Crystal record: Co4IrAl5 (P4/mmm)

Co4IrAl5 was modelled from Co4PtAl5 (P4/mmm) by replacing Pt by Ir.

The geometry is from r2SCAN (VASP, 450 eV cutoff) under symmetry constraints. Values from PBEsol (VASP) follow a separate relaxation.

Computing times, on virtual CPUs of a shared Intel Xeon server
Method | k-points | One run
r2SCAN (VASP) | 12×12×2 | not given
PBEsol (VASP) | 12×12×2 | not given
MS-B86bl (VASP) | 12×12×2 | not given
PBEsol+DMFT (w2dynamics) | 12×12×2 | 8 min on 8 CPUs
One run is the wall time to compute the 10-atom cell from scratch, at fixed geometry with those k-points, plus any analysis of its bands, orbitals and charges, which differs between methods. DMFT's k-points and times are for primitive cells, which can have fewer atoms, and one run covers its bands and all the iterations of its loop.

r2SCAN tends to overstate a metal's moments. The density of states is a broadened average over interpolated bands, and can be 20% or more from the value at the Fermi level itself. The spins were started parallel, and another order may lie lower.

The crystal is tetragonal (P4/mmm). Its primitive cell in JSON:
{"lattice_angstrom": [[-2.8833, 0.0, 0.0], [0.0, -2.8833, 0.0], [0.0, 0.0, 14.1771]], "species": ["Al", "Al", "Al", "Al", "Al", "Co", "Co", "Co", "Co", "Ir"], "fractional": [[0.5, 0.5, 0.5], [0.5, 0.5, 0.1099], [0.5, 0.5, 0.8901], [0.5, 0.5, 0.3045], [0.5, 0.5, 0.6955], [0.0, 0.0, 0.2066], [0.0, 0.0, 0.7934], [0.0, 0.0, 0.4018], [0.0, 0.0, 0.5982], [0.0, 0.0, 0.0]]}

At 0 K, the machine-learned potential MACE-MPA-0 finds no imaginary vibration in a supercell of 40 atoms.

Property | r2SCAN | PBEsol
Formation energy (eV/atom) | −0.670 | −0.686
Spin moment per atom (μB) | 0.01 | 0.01
Volume per atom (Å³) | 11.79 | 11.72
Density of states at E_F (states/eV per atom) | 0.28 | 0.44

It has no band gap in r2SCAN, and the states at the Fermi level are mainly Co d. With 16×16×3 k-points in place of 12×12×2, r2SCAN gives a spin moment per atom of 0.06 μB and a density of states at E_F of 0.37 states/eV per atom. r2SCAN in the program GPAW has no result, as it didn't converge within the allowed steps. Dynamical mean-field theory (PBEsol+DMFT in w2dynamics; U = 7.3 eV and J = 0.88 eV on Co d) describes the paramagnet at 600 K. Such results depend on U and J. The paramagnet is a Fermi liquid. It has a mass enhancement of 1.4 and no large unscreened d moment.